Relaxed structures: HgZn2S2Se

Films of HgZn2S2Se with (11-20) faces were cut to different thicknesses. Each has the bulk's composition, and bare surfaces. Indices refer to the conventional cell of the ordered crystal (P3m1). The in-plane lattice was held at the bulk's, and all atoms relaxed.

HgZn2S2Se (P3m1), relaxed in HSE06:
{"group": "P3m1", "cell": {"a": 4.012, "c": 9.883}, "sites": [["Hg", "1b", "1/3", "2/3", 0.0051], ["S", "1b", "1/3", "2/3", 0.2619], ["S", "1c", "2/3", "1/3", 0.9026], ["Se", "1a", 0, 0, 0.5817], ["Zn", "1a", 0, 0, 0.3322], ["Zn", "1c", "2/3", "1/3", 0.6665]]}

The (11-20) surface of HgZn2S2Se (P3m1), 4.0 Å film, relaxed in HSE06:
12
Lattice="9.8802 0 0 0 6.9494 0 0 0 14.9843" pbc="T T F"
S 1.087 1.349 6.225
Se 4.204 5.913 6.305
S 7.432 3.666 6.496
Zn 3.165 0.987 7.103
Hg 9.8 3.333 7.171
Zn 6.423 5.6 7.182
Zn 6.423 2.125 7.802
Hg 9.8 6.808 7.814
Zn 3.165 4.462 7.881
S 7.432 0.191 8.488
Se 4.204 2.438 8.679
S 1.087 4.823 8.759

The (11-20) surface of HgZn2S2Se (P3m1), 4.0 Å film, relaxed in PBEsol:
12
Lattice="9.7873 0 0 0 6.8676 0 0 0 14.9843" pbc="T T F"
S 1.091 1.336 6.206
Se 4.164 5.838 6.3
S 7.355 3.625 6.489
Zn 3.133 0.973 7.113
Hg 9.71 3.298 7.187
Zn 6.356 5.533 7.197
Zn 6.356 2.1 7.787
Hg 9.71 6.732 7.797
Zn 3.133 4.407 7.871
S 7.355 0.191 8.495
Se 4.164 2.404 8.684
S 1.091 4.77 8.778

The (11-20) surface of HgZn2S2Se (P3m1), 4.0 Å film, relaxed in r2SCAN:
12
Lattice="9.8791 0 0 0 6.9057 0 0 0 14.9843" pbc="T T F"
S 1.11 1.345 6.201
Se 4.204 5.867 6.315
S 7.422 3.648 6.504
Zn 3.161 0.975 7.103
Hg 9.799 3.317 7.187
Zn 6.411 5.564 7.192
Zn 6.411 2.112 7.792
Hg 9.799 6.77 7.797
Zn 3.161 4.428 7.882
S 7.422 0.195 8.48
Se 4.204 2.415 8.669
S 1.11 4.798 8.783

The (11-20) surface of HgZn2S2Se (P3m1), 6.0 Å film, relaxed in HSE06:
18
Lattice="9.8802 0 0 0 6.9494 0 0 0 16.9685" pbc="T T F"
S 0.984 1.127 6.235
Se 4.161 5.814 6.343
S 7.297 3.604 6.498
Hg 9.699 3.215 6.746
Zn 3.17 0.979 6.838
Zn 6.464 5.682 6.966
Hg 0.219 0.132 8.484
S 7.448 0.193 8.484
Se 4.172 2.444 8.484
Zn 6.661 2.483 8.484
S 1.028 4.684 8.484
Zn 3.373 4.817 8.484
Zn 6.464 5.682 10.002
Zn 3.17 0.979 10.131
Hg 9.699 3.215 10.223
S 7.297 3.604 10.47
Se 4.161 5.814 10.626
S 0.984 1.127 10.734

The (11-20) surface of HgZn2S2Se (P3m1), 6.0 Å film, relaxed in PBEsol:
18
Lattice="9.7873 0 0 0 6.8676 0 0 0 16.9685" pbc="T T F"
S 0.981 1.103 6.223
Se 4.122 5.735 6.352
S 7.209 3.558 6.508
Hg 9.6 3.171 6.793
Zn 3.128 0.953 6.885
Zn 6.396 5.61 7.022
Hg 0.236 0.164 8.484
S 7.389 0.211 8.484
Se 4.137 2.425 8.484
Zn 6.601 2.464 8.484
S 1.041 4.641 8.484
Zn 3.36 4.776 8.484
Zn 6.396 5.61 9.946
Zn 3.128 0.953 10.084
Hg 9.6 3.171 10.176
S 7.209 3.558 10.461
Se 4.122 5.735 10.617
S 0.981 1.103 10.745

The (11-20) surface of HgZn2S2Se (P3m1), 6.0 Å film, relaxed in r2SCAN:
18
Lattice="9.8791 0 0 0 6.9057 0 0 0 16.9685" pbc="T T F"
S 1.007 1.112 6.213
Se 4.167 5.78 6.354
S 7.274 3.588 6.508
Hg 9.675 3.177 6.758
Zn 3.166 0.967 6.862
Zn 6.453 5.651 7.001
Hg 0.25 0.145 8.484
S 7.451 0.207 8.484
Se 4.173 2.432 8.484
Zn 6.651 2.471 8.484
S 1.053 4.647 8.484
Zn 3.379 4.792 8.484
Zn 6.453 5.651 9.967
Zn 3.166 0.967 10.107
Hg 9.675 3.177 10.211
S 7.274 3.588 10.46
Se 4.167 5.78 10.614
S 1.007 1.112 10.755

The (11-20) surface of HgZn2S2Se (P3m1), 7.9 Å film, relaxed in HSE06:
24
Lattice="9.8802 0 0 0 6.9494 0 0 0 18.9528" pbc="T T F"
S 1.025 1.206 6.128
Se 4.147 5.809 6.292
S 7.307 3.575 6.518
Zn 3.158 0.951 6.913
Hg 9.717 3.231 6.875
Zn 6.398 5.603 7.08
Hg 0.07 0.031 8.123
Zn 3.313 4.73 8.319
Zn 6.649 2.403 8.407
S 7.399 0.121 8.541
Se 4.166 2.402 8.544
S 0.99 4.683 8.568
S 0.99 1.209 10.385
S 7.399 3.596 10.412
Se 4.166 5.877 10.409
Zn 6.649 5.878 10.545
Zn 3.313 1.256 10.634
Hg 0.07 3.505 10.829
Zn 6.398 2.129 11.873
Zn 3.158 4.426 12.04
Hg 9.717 6.705 12.078
S 7.307 0.1 12.435
Se 4.147 2.335 12.66
S 1.025 4.681 12.824

The (11-20) surface of HgZn2S2Se (P3m1), 7.9 Å film, relaxed in PBEsol:
24
Lattice="9.7873 0 0 0 6.8676 0 0 0 18.9528" pbc="T T F"
S 1.031 1.185 6.127
Se 4.109 5.732 6.314
S 7.214 3.528 6.543
Hg 9.609 3.171 6.921
Zn 3.119 0.927 6.963
Zn 6.328 5.532 7.143
Hg 0.084 0.057 8.147
Zn 3.291 4.682 8.333
Zn 6.588 2.384 8.433
S 7.333 0.133 8.559
Se 4.129 2.378 8.562
S 0.994 4.629 8.58
S 0.994 1.195 10.372
S 7.333 3.567 10.393
Se 4.129 5.811 10.391
Zn 6.588 5.818 10.519
Zn 3.291 1.248 10.62
Hg 0.084 3.491 10.806
Zn 6.328 2.098 11.809
Zn 3.119 4.361 11.989
Hg 9.609 6.605 12.032
S 7.214 0.095 12.41
Se 4.109 2.298 12.638
S 1.031 4.618 12.826

The (11-20) surface of HgZn2S2Se (P3m1), 7.9 Å film, relaxed in r2SCAN:
24
Lattice="9.8791 0 0 0 6.9057 0 0 0 18.9528" pbc="T T F"
S 1.055 1.212 6.103
Se 4.145 5.769 6.314
S 7.292 3.553 6.538
Zn 3.153 0.94 6.936
Hg 9.707 3.208 6.914
Zn 6.38 5.561 7.114
Hg 0.067 0.026 8.08
Zn 3.316 4.703 8.334
Zn 6.645 2.389 8.421
S 7.392 0.123 8.545
Se 4.171 2.388 8.545
S 1.011 4.656 8.599
S 1.011 1.203 10.353
S 7.392 3.576 10.408
Se 4.171 5.841 10.408
Zn 6.645 5.842 10.532
Zn 3.316 1.25 10.619
Hg 0.067 3.479 10.872
Zn 6.38 2.108 11.839
Zn 3.153 4.393 12.017
Hg 9.707 6.661 12.039
S 7.292 0.1 12.415
Se 4.145 2.317 12.639
S 1.055 4.665 12.85

The (11-20) surface of HgZn2S2Se (P3m1), 9.9 Å film, relaxed in HSE06:
30
Lattice="9.8802 0 0 0 6.9494 0 0 0 20.937" pbc="T T F"
S 0.997 1.112 6.123
Se 4.157 5.788 6.307
S 7.255 3.563 6.557
Hg 9.644 3.125 6.726
Zn 3.149 0.932 6.86
Zn 6.406 5.625 7.087
Hg 0.11 0.071 8.267
S 0.997 4.658 8.373
Zn 3.335 4.732 8.37
S 7.405 0.137 8.549
Se 4.147 2.39 8.484
Zn 6.629 2.416 8.497
S 0.941 1.168 10.469
Zn 3.278 1.206 10.469
Hg 0.058 3.573 10.469
S 7.353 3.579 10.469
Se 4.16 5.837 10.469
Zn 6.659 5.884 10.469
S 7.405 0.137 12.388
Zn 6.629 2.416 12.44
Se 4.147 2.39 12.454
S 0.997 4.658 12.564
Zn 3.335 4.732 12.567
Hg 0.11 0.071 12.67
Zn 6.406 5.625 13.85
Zn 3.149 0.932 14.077
Hg 9.644 3.125 14.211
S 7.255 3.563 14.38
Se 4.157 5.788 14.63
S 0.997 1.112 14.814

The (11-20) surface of HgZn2S2Se (P3m1), 9.9 Å film, relaxed in PBEsol:
30
Lattice="9.7873 0 0 0 6.8676 0 0 0 20.937" pbc="T T F"
S 1.003 1.088 6.127
Se 4.121 5.709 6.342
S 7.166 3.517 6.596
Hg 9.543 3.067 6.793
Zn 3.108 0.904 6.925
Zn 6.336 5.551 7.168
Hg 0.118 0.09 8.279
S 1.004 4.607 8.39
Zn 3.314 4.683 8.395
Se 4.109 2.365 8.511
Zn 6.565 2.391 8.526
S 7.339 0.149 8.581
S 0.938 1.159 10.469
Zn 3.245 1.194 10.469
Hg 0.047 3.549 10.469
S 7.273 3.543 10.469
Se 4.126 5.771 10.469
Zn 6.599 5.82 10.469
S 7.339 0.149 12.356
Se 4.109 2.365 12.426
Zn 6.565 2.391 12.411
S 1.004 4.607 12.547
Zn 3.314 4.683 12.542
Hg 0.118 0.09 12.658
Zn 6.336 5.551 13.769
Zn 3.108 0.904 14.012
Hg 9.543 3.067 14.144
S 7.166 3.517 14.341
Se 4.121 5.709 14.595
S 1.003 1.088 14.81

The (11-20) surface of HgZn2S2Se (P3m1), 9.9 Å film, relaxed in r2SCAN:
30
Lattice="9.8791 0 0 0 6.9057 0 0 0 20.937" pbc="T T F"
S 1.032 1.093 6.105
Se 4.165 5.754 6.334
S 7.229 3.548 6.584
Hg 9.609 3.058 6.729
Zn 3.149 0.922 6.896
Zn 6.395 5.597 7.136
Hg 0.128 0.072 8.27
S 1.018 4.613 8.36
Zn 3.338 4.706 8.385
Se 4.149 2.378 8.499
Zn 6.619 2.404 8.517
S 7.404 0.149 8.566
S 0.956 1.168 10.469
Zn 3.274 1.201 10.469
Hg 0.047 3.587 10.469
S 7.336 3.567 10.469
Se 4.163 5.805 10.469
Zn 6.652 5.858 10.469
S 7.404 0.149 12.371
Se 4.149 2.378 12.438
Zn 6.619 2.404 12.42
S 1.018 4.613 12.577
Zn 3.338 4.706 12.552
Hg 0.128 0.072 12.667
Zn 6.395 5.597 13.801
Zn 3.149 0.922 14.041
Hg 9.609 3.058 14.208
S 7.229 3.548 14.353
Se 4.165 5.754 14.603
S 1.032 1.093 14.832
